Relaxed structures: Ag2GaBS4

In Ag2GaBS4, every Ga atom was replaced by Al or In. Each began in the structure of Ag2GaBS4, and the atoms and the lattice relaxed within its symmetry.

Ag2GaBS4 (I-4), relaxed in r2SCAN:
{"group": "I-4", "cell": {"a": 5.61, "c": 9.545}, "sites": [["Ag", "2a", 0, 0, 0], ["Ag", "2d", 0, 0.5, 0.75], ["B", "2c", 0, 0.5, 0.25], ["Ga", "2b", 0, 0, 0.5], ["S", "8g", 0.1853, 0.2802, 0.363]]}

Ag2GaBS4 (I-4), relaxed in PBEsol:
{"group": "I-4", "cell": {"a": 5.497, "c": 9.667}, "sites": [["Ag", "2a", 0, 0, 0], ["Ag", "2d", 0, 0.5, 0.75], ["B", "2c", 0, 0.5, 0.25], ["Ga", "2b", 0, 0, 0.5], ["S", "8g", 0.1914, 0.2809, 0.3621]]}

Ag2AlBS4 (I-4), relaxed in PBEsol:
{"group": "I-4", "cell": {"a": 5.474, "c": 9.68}, "sites": [["Ag", "2a", 0, 0, 0], ["Ag", "2d", 0, 0.5, 0.75], ["Al", "2b", 0, 0, 0.5], ["B", "2c", 0, 0.5, 0.25], ["S", "8g", 0.1885, 0.2793, 0.3636]]}

Ag2InBS4 (I-4), relaxed in r2SCAN:
{"group": "I-4", "cell": {"a": 5.659, "c": 10.104}, "sites": [["Ag", "2a", 0, 0, 0], ["Ag", "2d", 0, 0.5, 0.75], ["B", "2c", 0, 0.5, 0.25], ["In", "2b", 0, 0, 0.5], ["S", "8g", 0.1991, 0.2955, 0.3564]]}

Ag2InBS4 (I-4), held on the lattice of Ag2GaBS4, relaxed in r2SCAN:
{"group": "I-4", "cell": {"a": 5.61, "c": 9.547}, "sites": [["Ag", "2a", 0, 0, 0], ["Ag", "2d", 0, 0.5, 0.75], ["B", "2c", 0, 0.5, 0.25], ["In", "2b", 0, 0, 0.5], ["S", "8g", 0.202, 0.2957, 0.3567]]}

Ag2InBS4 (I-4), held on the lattice of Ag2GaBS4, relaxed in PBEsol:
{"group": "I-4", "cell": {"a": 5.497, "c": 9.667}, "sites": [["Ag", "2a", 0, 0, 0], ["Ag", "2d", 0, 0.5, 0.75], ["B", "2c", 0, 0.5, 0.25], ["In", "2b", 0, 0, 0.5], ["S", "8g", 0.2043, 0.7071, 0.1443]]}
